Trigonal MgHg5S3Te3 from first principles

This crystal was derived from MgZn5S3Te3 (P3m1; itself made from ZnS by substitution) by replacing Zn by Hg.

Structure relaxed by r2SCAN in the program VASP. Relaxed separately: PBEsol (VASP) and the machine-learned potential MACE-MPA-0.

Computing times, on virtual CPUs of a shared Intel Xeon server
Method | k-points | One run
r2SCAN (VASP) | 7×7×1 | not given
r2SCAN (GPAW) | 7×7×1 | 3.3 min on 8 CPUs
PBEsol (VASP) | 7×7×1 | not given
revTPSS (VASP) | 7×7×1 | not given
TASK (GPAW) | 7×7×1 | 5.3 min on 4 CPUs
TPSSh (VASP) | 4×4×1 | not given
HSE06 (VASP) | 8×8×1 | not given
MACE-MPA-0 | n/a | under 1 s on 1 CPU
One run is the wall time to compute the 12-atom cell from scratch, at fixed geometry with those k-points, plus any analysis of its bands, orbitals and charges, which differs between methods. HSE06 (VASP) takes its exact exchange from every second k-point along each axis.

The formation energy's elemental references include the S8 molecule.

The crystal is trigonal (P3m1). Its primitive cell in extended XYZ format, in Å:
12
Lattice="4.4096 0 0 -2.2048 3.8189 0 0 0 21.6307" pbc="T T T"
Mg 0 2.546 0.19
S 0 2.546 2.625
S 0 2.546 9.905
S 0 2.546 17.192
Hg 2.205 1.273 3.373
Hg 0 2.546 7.354
Hg 2.205 1.273 10.655
Hg 0 2.546 14.647
Hg 2.205 1.273 17.961
Te 2.205 1.273 6.203
Te 2.205 1.273 13.489
Te 2.205 1.273 20.785

Mg has 1 S at 2.44 and 3 Te at 2.75 Å.

At 0 K, MACE-MPA-0 finds no imaginary vibration in a supercell of 48 atoms.

Method | Formation energy (eV/atom) | Volume per atom (Å³) | Bulk modulus (GPa)
r2SCAN | −0.317 | 30.35 | n/a
PBEsol | −0.250 | 29.61 | n/a
MACE-MPA-0 | −0.275 | 31.67 | 39

It has no band gap in r2SCAN. It has none in HSE06 either. In GPAW, r2SCAN gives a formation energy of −0.361 eV/atom.